Relaxed structures: BiFeO3

In BiFeO3, one Bi atom in 8 was replaced by Nb or Au. All runs used one cell of 40 atoms, in which the atoms and the lattice relaxed.

BiFeO3 (R3c), spin-polarized, relaxed in PBE0:
{"group": "R3c", "cell": {"a": 5.577, "c": 13.975}, "sites": [["Bi", "6a", 0, 0, 0.0029], ["Fe", "6a", 0, 0, 0.2211], ["O", "18b", 0.114, 0.3517, 0.284]]}

Nb substituting for Bi in BiFeO3 (R3c), 1 in 8, spin-polarized, relaxed in r2SCAN:
{"group": "R3", "cell": {"a": 11.094, "c": 13.949}, "sites": [["Bi", "3a", 0, 0, 0.498], ["Bi", "9b", 0.0046, 0.5036, 0.0025], ["Bi", "9b", 0.0059, 0.4977, 0.5058], ["Fe", "3a", 0, 0, 0.2767], ["Fe", "3a", 0, 0, 0.7724], ["Fe", "9b", 0.0004, 0.4947, 0.2796], ["Fe", "9b", 0.0066, 0.5011, 0.7808], ["Nb", "3a", 0, 0, 0.9889], ["O", "9b", 0.0025, 0.8405, 0.0393], ["O", "9b", 0.0416, 0.6674, 0.217], ["O", "9b", 0.0499, 0.3667, 0.7157], ["O", "9b", 0.0501, 0.8645, 0.7164], ["O", "9b", 0.0561, 0.1767, 0.2166], ["O", "9b", 0.1222, 0.4455, 0.2159], ["O", "9b", 0.1523, 0.0307, 0.8804], ["O", "9b", 0.1628, 0.1136, 0.3825]]}

Nb substituting for Bi in BiFeO3 (R3c), 1 in 8, spin-polarized, relaxed in PBEsol (doubtful):
{"group": "R3", "cell": {"a": 11.036, "c": 13.687}, "sites": [["Bi", "3a", 0, 0, 0.5027], ["Bi", "9b", 0.0022, 0.4978, 0.5074], ["Bi", "9b", 0.0033, 0.5026, 0.0067], ["Fe", "3a", 0, 0, 0.2772], ["Fe", "3a", 0, 0, 0.7713], ["Fe", "9b", 0.006, 0.5, 0.7805], ["Fe", "9b", 0.1614, 0.3338, 0.6109], ["Nb", "3a", 0, 0, 0.9904], ["O", "9b", 0.0011, 0.8379, 0.043], ["O", "9b", 0.0399, 0.6688, 0.2147], ["O", "9b", 0.0479, 0.3691, 0.7134], ["O", "9b", 0.051, 0.8684, 0.7139], ["O", "9b", 0.0527, 0.1771, 0.2174], ["O", "9b", 0.1252, 0.4471, 0.2135], ["O", "9b", 0.15, 0.0313, 0.8803], ["O", "9b", 0.1634, 0.1176, 0.3823]]}

Au substituting for Bi in BiFeO3 (R3c), 1 in 8, spin-polarized, relaxed in r2SCAN (doubtful: the result may have an error that comes from the set-up or the analysis):
40
Lattice="0.0599 -6.7207 -4.8858 -5.4006 3.136 -4.5018 5.4914 3.1199 -4.622" pbc="T T T"
Bi -2.381 -1.969 -11.681
O 0.396 -1.917 -10.991
O -1.58 0.299 -10.883
O 1.295 0.994 -10.907
Fe 0.101 -0.242 -10.074
Bi 0.165 -3.497 -9.433
O 2.525 -3.558 -8.822
O 4.313 -1.075 -8.679
O 1.495 -0.781 -8.711
O -3.483 -3.618 -8.589
O -1.113 -1.424 -8.597
O -3.949 -0.67 -8.586
O -0.393 1.282 -8.592
O 1.741 3.471 -8.621
O -0.923 4.393 -8.485
Fe 2.832 -1.932 -7.869
Fe -2.794 -1.976 -7.737
Fe 0.107 2.874 -7.705
Bi 0.064 -0.473 -6.979
Bi 2.639 4.608 -6.918
O -3.994 1.735 -6.622
O 1.174 -2.446 -6.485
O -1.649 -3.08 -6.405
O 0.584 -5.43 -6.309
O -2.17 -0.392 -6.257
O 2.958 -0.212 -6.302
O 1.23 2.209 -6.24
O 4.153 2.554 -6.238
O -1.397 2.684 -6.231
Fe 0.045 -3.728 -5.537
Fe -2.591 1.295 -5.447
Fe 2.754 1.454 -5.389
Bi 2.686 -1.819 -4.728
Au -5.379 2.894 -4.683
Bi -2.53 -1.963 -4.644
O -0.3 -1.625 -4.133
O 1.769 0.599 -3.911
O -1.203 1.208 -3.883
Fe 0.126 -0.058 -3.109
Bi 0.064 -3.239 -2.409

Au substituting for Bi in BiFeO3 (R3c), 1 in 8, spin-polarized, relaxed in PBEsol (doubtful: the result may have an error that comes from the set-up or the analysis):
40
Lattice="0.043 -6.6406 -4.7797 -5.3816 3.1326 -4.4692 5.4359 3.1143 -4.5467" pbc="T T T"
Bi -2.401 -1.88 -11.473
O 0.364 -1.844 -10.82
O -1.612 0.326 -10.75
O 1.231 1.068 -10.722
Fe 0.035 -0.166 -9.916
Bi 0.102 -3.386 -9.203
Bi 2.89 1.199 -9.081
O 2.458 -3.497 -8.682
O 1.469 -0.718 -8.587
O -1.124 -1.402 -8.483
O 4.253 -1.033 -8.533
O -3.945 -0.638 -8.485
O -0.47 1.298 -8.454
O 1.71 3.443 -8.527
O -3.484 -3.547 -8.445
O -0.922 4.379 -8.396
Fe 2.792 -1.876 -7.72
Fe -2.8 -1.902 -7.619
Fe 0.077 2.894 -7.59
Bi 0.061 -0.387 -6.825
Bi 2.578 4.626 -6.757
O -3.929 1.716 -6.588
O 1.13 -2.393 -6.393
O -1.685 -3.077 -6.325
O 0.582 -5.354 -6.226
O -2.151 -0.377 -6.186
O 2.939 -0.183 -6.221
O 1.179 2.176 -6.177
O 4.098 2.553 -6.152
O -1.422 2.703 -6.134
Fe 0.026 -3.669 -5.443
Fe -2.587 1.309 -5.357
Fe 2.702 1.485 -5.326
Au -5.332 2.885 -4.655
Bi 2.584 -1.748 -4.556
O -0.285 -1.587 -4.085
O 1.758 0.565 -3.888
O -1.201 1.23 -3.855
Fe 0.095 0.002 -3.089
Bi 0.021 -3.184 -2.308
